Computed properties of PbHgSSe (Pmm2)

This crystal was derived from PbCdSSe (Pmm2; itself made from PbS by substitution) by replacing Cd by Hg.

The geometry is from PBEsol (VASP, 450 eV cutoff) under symmetry constraints. Values from the machine-learned potential PET-OMAD-S follow a separate relaxation.

Computing times, on virtual CPUs of a shared server
Method | k-points | One run
PBEsol (VASP) | 9×6×9 | 92 s on 1 CPU
r2SCAN (VASP) | 9×6×9 | 3.3 min on 1 CPU
PET-OMAD-S | n/a | under 1 s on 1 CPU
One run is the wall time to compute the 4-atom cell from scratch, at fixed geometry with those k-points, plus any analysis of its bands, orbitals and charges, which differs between methods.

A machine-learned potential finds that this structure, once disturbed, distorts and gains at least 65 meV per atom. The density of states is a broadened average over interpolated bands, and can be 20% or more from the value at the Fermi level itself. The formation energy's elemental references include the S8 molecule. The Fermi velocity is from interpolated bands, which at times puts it 10 to 20% too low.

Method | Formation energy (eV/atom) | Volume per atom (Å³) | Density of states at E_F (states/eV per atom) | Mean Fermi velocity (10⁵ m/s)
PBEsol | −0.256 | 25.27 | 0.19 | 6.4
PET-OMAD-S | −0.261 | 26.10 | n/a | n/a

It has no band gap in PBEsol. Local-orbital PBE in the program CP2K disagrees on the volume per atom, giving 28.25 Å³.

At 0 K, PET-OMAD-S finds it unstable, with imaginary vibration in a supercell of 32 atoms (down to 67i cm⁻¹).

Orthorhombic, Pmm2 (No. 25), with a = 4.246 Å, b = 5.654 Å, c = 4.210 Å
S 1b (0, 1/2, 0.216)
Se 1c (1/2, 0, 0.704)
Hg 1d (1/2, 1/2, 0.855)
Pb 1a (0, 0, 0.225)